Relaxed structures: La8Sb2Te4SeS

In La8Sb2Te4SeS, every Sb atom was replaced by P, As, W or Bi. Each began in the structure of La8Sb2Te4SeS, and the atoms and the lattice relaxed within its symmetry.

La8Sb2Te4SeS (C2/m), relaxed in BEEF-vdW (VASP):
{"group": "C2/m", "cell": {"a": 15.647, "b": 9.045, "c": 9.114, "beta": 124.84}, "sites": [["La", "4i", 0.2354, 0, 0.2313], ["La", "4i", 0.2419, 0.5, 0.237], ["La", "8j", 0.0026, 0.2431, 0.7741], ["S", "2a", 0, 0, 0], ["Sb", "4e", 0.25, 0.25, 0], ["Se", "2b", 0, 0.5, 0], ["Te", "2c", 0, 0, 0.5], ["Te", "2d", 0, 0.5, 0.5], ["Te", "4f", 0.25, 0.25, 0.5]]}

La8Sb2Te4SeS (C2/m), relaxed in HSE06 (our DFT code):
{"group": "C2/m", "cell": {"a": 15.5, "b": 8.954, "c": 9.047, "beta": 124.78}, "sites": [["La", "4i", 0.2354, 0, 0.2305], ["La", "4i", 0.2416, 0.5, 0.236], ["La", "8j", 0.0027, 0.243, 0.7748], ["S", "2a", 0, 0, 0], ["Sb", "4e", 0.25, 0.25, 0], ["Se", "2b", 0, 0.5, 0], ["Te", "2c", 0, 0, 0.5], ["Te", "2d", 0, 0.5, 0.5], ["Te", "4f", 0.25, 0.25, 0.5]]}

La8P2Te4SeS (C2/m), relaxed in PBEsol (our DFT code):
{"group": "C2/m", "cell": {"a": 14.907, "b": 8.615, "c": 8.831, "beta": 124.22}, "sites": [["La", "4i", 0.2391, 0, 0.2153], ["La", "4i", 0.2432, 0.5, 0.2186], ["La", "8j", 0.013, 0.2452, 0.7818], ["P", "4e", 0.25, 0.25, 0], ["S", "2a", 0, 0, 0], ["Se", "2b", 0, 0.5, 0], ["Te", "2c", 0, 0, 0.5], ["Te", "2d", 0, 0.5, 0.5], ["Te", "4f", 0.25, 0.25, 0.5]]}

La8P2Te4SeS (C2/m), relaxed in BEEF-vdW (VASP):
{"group": "C2/m", "cell": {"a": 15.202, "b": 8.772, "c": 8.995, "beta": 124.33}, "sites": [["La", "4i", 0.2392, 0.5, 0.2127], ["La", "4i", 0.2434, 0, 0.2157], ["La", "8j", 0.0146, 0.2548, 0.7836], ["P", "4e", 0.25, 0.25, 0], ["S", "2b", 0, 0.5, 0], ["Se", "2a", 0, 0, 0], ["Te", "2c", 0, 0, 0.5], ["Te", "2d", 0, 0.5, 0.5], ["Te", "4f", 0.25, 0.25, 0.5]]}

La8P2Te4SeS (C2/m), relaxed in HSE06 (our DFT code):
{"group": "C2/m", "cell": {"a": 15.071, "b": 8.702, "c": 8.933, "beta": 124.23}, "sites": [["La", "4i", 0.2393, 0.5, 0.2133], ["La", "4i", 0.2431, 0, 0.2162], ["La", "8j", 0.0145, 0.2548, 0.7838], ["P", "4e", 0.25, 0.25, 0], ["S", "2b", 0, 0.5, 0], ["Se", "2a", 0, 0, 0], ["Te", "2c", 0, 0, 0.5], ["Te", "2d", 0, 0.5, 0.5], ["Te", "4f", 0.25, 0.25, 0.5]]}

La8As2Te4SeS (C2/m), relaxed in PBEsol (our DFT code):
{"group": "C2/m", "cell": {"a": 15.018, "b": 8.696, "c": 8.849, "beta": 124.34}, "sites": [["As", "4e", 0.25, 0.25, 0], ["La", "4i", 0.2382, 0, 0.2206], ["La", "4i", 0.2428, 0.5, 0.2245], ["La", "8j", 0.0093, 0.2447, 0.779], ["S", "2a", 0, 0, 0], ["Se", "2b", 0, 0.5, 0], ["Te", "2c", 0, 0, 0.5], ["Te", "2d", 0, 0.5, 0.5], ["Te", "4f", 0.25, 0.25, 0.5]]}

La8As2Te4SeS (C2/m), relaxed in BEEF-vdW (VASP):
{"group": "C2/m", "cell": {"a": 15.323, "b": 8.868, "c": 9.016, "beta": 124.42}, "sites": [["As", "4e", 0.25, 0.25, 0], ["La", "4i", 0.2377, 0, 0.2183], ["La", "4i", 0.2432, 0.5, 0.2228], ["La", "8j", 0.0104, 0.2445, 0.7802], ["S", "2a", 0, 0, 0], ["Se", "2b", 0, 0.5, 0], ["Te", "2c", 0, 0, 0.5], ["Te", "2d", 0, 0.5, 0.5], ["Te", "4f", 0.25, 0.25, 0.5]]}

La8As2Te4SeS (C2/m), relaxed in HSE06 (our DFT code):
{"group": "C2/m", "cell": {"a": 15.175, "b": 8.784, "c": 8.952, "beta": 124.31}, "sites": [["As", "4e", 0.25, 0.25, 0], ["La", "4i", 0.2381, 0, 0.2184], ["La", "4i", 0.2426, 0.5, 0.222], ["La", "8j", 0.0106, 0.2445, 0.7812], ["S", "2a", 0, 0, 0], ["Se", "2b", 0, 0.5, 0], ["Te", "2c", 0, 0, 0.5], ["Te", "2d", 0, 0.5, 0.5], ["Te", "4f", 0.25, 0.25, 0.5]]}

La8W2Te4SeS (C2/m), unstable to distortion according to a learned potential, relaxed in PBEsol (our DFT code):
{"group": "C2/m", "cell": {"a": 15.197, "b": 8.416, "c": 9.241, "beta": 125.3}, "sites": [["La", "4i", 0.2403, 0.5, 0.2267], ["La", "4i", 0.2439, 0, 0.2296], ["La", "8j", 0.0271, 0.253, 0.7903], ["S", "2b", 0, 0.5, 0], ["Se", "2a", 0, 0, 0], ["Te", "2c", 0, 0, 0.5], ["Te", "2d", 0, 0.5, 0.5], ["Te", "4f", 0.25, 0.25, 0.5], ["W", "4e", 0.25, 0.25, 0]]}

La8W2Te4SeS (C2/m), unstable to distortion according to a learned potential, relaxed in BEEF-vdW (VASP):
{"group": "C2/m", "cell": {"a": 15.551, "b": 8.636, "c": 9.434, "beta": 125.45}, "sites": [["La", "4i", 0.2407, 0.5, 0.2265], ["La", "4i", 0.2444, 0, 0.2308], ["La", "8j", 0.0304, 0.2531, 0.7928], ["S", "2b", 0, 0.5, 0], ["Se", "2a", 0, 0, 0], ["Te", "2c", 0, 0, 0.5], ["Te", "2d", 0, 0.5, 0.5], ["Te", "4f", 0.25, 0.25, 0.5], ["W", "4e", 0.25, 0.25, 0]]}

La8W2Te4SeS (C2/m), unstable to distortion according to a learned potential, relaxed in HSE06 (our DFT code):
{"group": "C2/m", "cell": {"a": 15.457, "b": 8.544, "c": 9.395, "beta": 125.51}, "sites": [["La", "4i", 0.2408, 0.5, 0.2303], ["La", "4i", 0.2443, 0, 0.2334], ["La", "8j", 0.0323, 0.2526, 0.794], ["S", "2b", 0, 0.5, 0], ["Se", "2a", 0, 0, 0], ["Te", "2c", 0, 0, 0.5], ["Te", "2d", 0, 0.5, 0.5], ["Te", "4f", 0.25, 0.25, 0.5], ["W", "4e", 0.25, 0.25, 0]]}

La8Bi2Te4SeS (C2/m), relaxed in PBEsol (our DFT code):
{"group": "C2/m", "cell": {"a": 15.511, "b": 8.903, "c": 8.984, "beta": 125.34}, "sites": [["Bi", "4e", 0.25, 0.25, 0], ["La", "4i", 0.2354, 0.5, 0.2373], ["La", "4i", 0.2416, 0, 0.2434], ["La", "8j", 0.0009, 0.2563, 0.2295], ["S", "2b", 0, 0.5, 0], ["Se", "2a", 0, 0, 0], ["Te", "2c", 0, 0, 0.5], ["Te", "2d", 0, 0.5, 0.5], ["Te", "4f", 0.25, 0.25, 0.5]]}

La8Bi2Te4SeS (C2/m), relaxed in BEEF-vdW (VASP):
{"group": "C2/m", "cell": {"a": 15.812, "b": 9.093, "c": 9.165, "beta": 125.25}, "sites": [["Bi", "4e", 0.25, 0.25, 0], ["La", "4i", 0.2345, 0.5, 0.2357], ["La", "4i", 0.2422, 0, 0.2434], ["La", "8j", 0.0006, 0.2565, 0.2277], ["S", "2b", 0, 0.5, 0], ["Se", "2a", 0, 0, 0], ["Te", "2c", 0, 0, 0.5], ["Te", "2d", 0, 0.5, 0.5], ["Te", "4f", 0.25, 0.25, 0.5]]}

La8Bi2Te4SeS (C2/m), relaxed in HSE06 (our DFT code):
{"group": "C2/m", "cell": {"a": 15.654, "b": 8.993, "c": 9.084, "beta": 125.22}, "sites": [["Bi", "4e", 0.25, 0.25, 0], ["La", "4i", 0.2341, 0.5, 0.2348], ["La", "4i", 0.241, 0, 0.2412], ["La", "8j", 0.0003, 0.2574, 0.2273], ["S", "2b", 0, 0.5, 0], ["Se", "2a", 0, 0, 0], ["Te", "2c", 0, 0, 0.5], ["Te", "2d", 0, 0.5, 0.5], ["Te", "4f", 0.25, 0.25, 0.5]]}

La8W2Te4SeS (C2/m), held on the lattice of La8Sb2Te4SeS, relaxed in r2SCAN (our DFT code):
{"group": "C2/m", "cell": {"a": 15.588, "b": 9.01, "c": 9.083, "beta": 124.85}, "sites": [["La", "4i", 0.2418, 0, 0.2298], ["La", "4i", 0.2446, 0.5, 0.232], ["La", "8j", 0.0348, 0.2473, 0.7967], ["S", "2a", 0, 0, 0], ["Se", "2b", 0, 0.5, 0], ["Te", "2c", 0, 0, 0.5], ["Te", "2d", 0, 0.5, 0.5], ["Te", "4f", 0.25, 0.25, 0.5], ["W", "4e", 0.25, 0.25, 0]]}

La8W2Te4SeS (C2/m), held on the lattice of La8Sb2Te4SeS, relaxed in PBEsol (our DFT code):
{"group": "C2/m", "cell": {"a": 15.358, "b": 8.862, "c": 8.945, "beta": 124.92}, "sites": [["La", "4i", 0.2413, 0.5, 0.2268], ["La", "4i", 0.2443, 0, 0.229], ["La", "8j", 0.0295, 0.253, 0.7926], ["S", "2b", 0, 0.5, 0], ["Se", "2a", 0, 0, 0], ["Te", "2c", 0, 0, 0.5], ["Te", "2d", 0, 0.5, 0.5], ["Te", "4f", 0.25, 0.25, 0.5], ["W", "4e", 0.25, 0.25, 0]]}

La8W2Te4SeS (C2/m), held on the lattice of La8Sb2Te4SeS, relaxed in BEEF-vdW (VASP):
{"group": "C2/m", "cell": {"a": 15.647, "b": 9.045, "c": 9.114, "beta": 124.85}, "sites": [["La", "4i", 0.2419, 0, 0.2277], ["La", "4i", 0.2447, 0.5, 0.2304], ["La", "8j", 0.0326, 0.2466, 0.7954], ["S", "2a", 0, 0, 0], ["Se", "2b", 0, 0.5, 0], ["Te", "2c", 0, 0, 0.5], ["Te", "2d", 0, 0.5, 0.5], ["Te", "4f", 0.25, 0.25, 0.5], ["W", "4e", 0.25, 0.25, 0]]}

La8W2Te4SeS (C2/m), held on the lattice of La8Sb2Te4SeS, relaxed in HSE06 (our DFT code):
{"group": "C2/m", "cell": {"a": 15.501, "b": 8.955, "c": 9.047, "beta": 124.79}, "sites": [["La", "4i", 0.2415, 0, 0.231], ["La", "4i", 0.2446, 0.5, 0.2335], ["La", "8j", 0.0343, 0.2473, 0.7959], ["S", "2a", 0, 0, 0], ["Se", "2b", 0, 0.5, 0], ["Te", "2c", 0, 0, 0.5], ["Te", "2d", 0, 0.5, 0.5], ["Te", "4f", 0.25, 0.25, 0.5], ["W", "4e", 0.25, 0.25, 0]]}
